Computed properties of Au4Al3GaSe4Te4 (C2)

Au4Al3GaSe4Te4 was built from AgAlSeTe (I212121; itself made from AgAlSe2 by substitution) by replacing 25% of the Al by Ga in an ordered pattern, then replacing Ag by Au.

Method
Structure relaxed by PBEsol in the program VASP. Also run on that structure: mBJ (VASP).

Computing times, on virtual CPUs of a shared server
Method | k-points | One run
PBEsol (VASP) | 4×4×3 | 4.1 min on 2 CPUs
mBJ (VASP) | 4×4×3 | 3.6 min on 6 CPUs
One run is the wall time to compute the 16-atom cell from scratch, at fixed geometry with those k-points, plus any analysis of its bands, orbitals and charges, which differs between methods.

Spin-orbit coupling is left out of the properties listed below, though the crystal holds Te. A review of the runs doubts the volume per atom, band gap, formation energy, harmonic-mean electron mass and harmonic-mean hole mass, as the cell's symmetry or starting geometry may have kept it from a lower structure.

Properties
Property | Method and value
Band gap (eV) | PBEsol gives 0.03, mBJ gives 0.67
Formation energy (eV/atom) | PBEsol gives −0.292
Volume per atom (Å³) | PBEsol gives 26.69
Harmonic-mean electron mass (m_e) | mBJ gives 0.099
Harmonic-mean hole mass (m_e) | mBJ gives 0.28

The PBEsol gap is so narrow that the bands may be crossed or inverted. The machine-learned potential PET-OMat-S has no result, as it relaxes the crystal to another structure.

Structure
The crystal is monoclinic (C2). Its primitive cell in POSCAR format:
Au4Al3GaSe4Te4
1.0
3.0154 3.0339 -5.8311
3.0154 3.0339 5.8311
6.0347 -6.0717 0
Ga Al Se Au Te
1 3 4 4 4
Direct
0.4919 0.2581 0.125
0.9899 0.7601 0.625
0.0147 0.2373 0.8743
0.5127 0.7353 0.3757
0.3657 0.3693 0.8862
0.8646 0.8618 0.3863
0.3807 0.3843 0.3638
0.8882 0.8854 0.8637
0.507 0.7519 0.8723
0.9981 0.243 0.3777
0.9969 0.7531 0.125
0.4877 0.2623 0.625
0.8712 0.3674 0.1184
0.3697 0.8719 0.6156
0.8781 0.3803 0.6344
0.3826 0.8788 0.1316

Al has 2 Se at 2.43 to 2.44 and 2 Te at 2.62 to 2.63 Å; Ga has 2 Se at 2.47 and 2 Te at 2.62 Å.